Relaxed structures: Sb2SeTe2

Films of Sb2SeTe2 with (010) faces were cut to different thicknesses. Each has the bulk's composition, and bare surfaces. Indices refer to the conventional cell of the ordered crystal (C2/m). On the hexagonal axes of the simpler crystal in which Se and Te aren't told apart, (010) is of the type {11-20}. The in-plane lattice was held at the bulk's, and all atoms relaxed.

Sb2SeTe2 (C2/m), relaxed in PBEsol (VASP):
{"group": "C2/m", "cell": {"a": 19.833, "b": 4.188, "c": 7.241, "beta": 97.97}, "sites": [["Sb", "4i", 0.145, 0.5, 0.0499], ["Sb", "4i", 0.1511, 0, 0.5405], ["Se", "4i", 0.0729, 0.5, 0.3519], ["Te", "4i", 0.0586, 0, 0.842], ["Te", "4i", 0.2482, 0.5, 0.7525]]}

The (010) surface of Sb2SeTe2 (C2/m), 4.2 Å film, relaxed in PBEsol (VASP):
20
Lattice="7.2414 -0.0064 0 -2.7296 19.6364 0 0 0 15.0957" pbc="T T F"
Te -0.341 8.266 5.898
Te 4.852 11.364 5.898
Sb 1.754 6.337 6.244
Sb 2.757 13.293 6.244
Te 4.8 4.546 6.327
Te -0.289 15.084 6.327
Se 3.193 8.308 6.978
Se 1.319 11.322 6.978
Sb 0.561 2.875 7.369
Sb 3.95 16.755 7.369
Sb 5.315 6.937 7.727
Sb -0.803 12.693 7.727
Se 2.684 1.504 8.117
Se 1.828 18.126 8.117
Te 1.076 5.266 8.769
Te 3.436 14.364 8.769
Sb 4.122 3.475 8.851
Sb 0.389 16.155 8.851
Te 6.217 1.546 9.198
Te -1.705 18.084 9.198

The (010) surface of Sb2SeTe2 (C2/m), 6.3 Å film, relaxed in PBEsol (VASP):
30
Lattice="7.2414 -0.0064 0 -2.7296 19.6364 0 0 0 17.1914" pbc="T T F"
Te 0.28 9.134 5.685
Te 4.232 10.496 5.685
Sb 2.994 7.976 6.223
Sb 1.518 11.654 6.223
Te 5.489 5.944 6.447
Te -0.977 13.686 6.447
Se 3.105 2.479 6.693
Sb 0.959 3.783 6.65
Sb 3.553 15.847 6.65
Se 1.406 17.151 6.693
Te 6.689 2.21 8.596
Sb 4.348 4.058 8.596
Te 1.726 5.821 8.596
Sb -0.962 7.624 8.596
Se 3.667 8.989 8.596
Se 0.845 10.641 8.596
Sb 5.474 12.006 8.596
Te 2.786 13.809 8.596
Sb 0.164 15.572 8.596
Te -2.177 17.42 8.596
Se 3.105 2.479 10.499
Sb 0.959 3.783 10.541
Sb 3.553 15.847 10.541
Se 1.406 17.151 10.499
Te 5.489 5.944 10.745
Te -0.977 13.686 10.745
Sb 2.994 7.976 10.968
Sb 1.518 11.654 10.968
Te 0.28 9.134 11.507
Te 4.232 10.496 11.507

The (010) surface of Sb2SeTe2 (C2/m), 8.4 Å film, relaxed in PBEsol (VASP):
40
Lattice="7.2414 -0.0064 0 -2.7296 19.6364 0 0 0 19.2871" pbc="T T F"
Te -0.258 8.53 6.431
Te 4.769 11.1 6.431
Te 4.743 4.884 6.467
Te -0.232 14.746 6.467
Se 2.469 1.532 6.582
Sb 0.204 2.887 6.638
Sb 4.308 16.743 6.638
Se 2.043 18.098 6.582
Sb 2.098 6.869 6.651
Sb 2.414 12.761 6.651
Sb 5.667 6.913 8.325
Sb -1.155 12.717 8.325
Sb 3.697 2.982 8.358
Se 3.33 8.33 8.4
Se 1.182 11.3 8.4
Sb 0.815 16.648 8.358
Te 6.089 1.238 8.477
Te 1.055 4.92 8.525
Te 3.457 14.71 8.525
Te -1.578 18.392 8.477
Te 4.821 4.892 10.762
Te -0.213 8.573 10.81
Te 4.724 11.057 10.81
Te -0.31 14.738 10.762
Se 2.547 1.482 10.887
Sb 2.18 6.83 10.929
Sb 2.332 12.8 10.929
Se 1.965 18.148 10.887
Sb 0.21 2.899 10.962
Sb 4.302 16.731 10.962
Sb 3.779 2.942 12.636
Sb 5.673 6.925 12.649
Sb -1.161 12.705 12.649
Sb 0.733 16.688 12.636
Se 3.408 8.28 12.705
Se 1.104 11.35 12.705
Te 1.133 4.928 12.82
Te 3.378 14.702 12.82
Te 6.134 1.282 12.856
Te -1.623 18.348 12.856
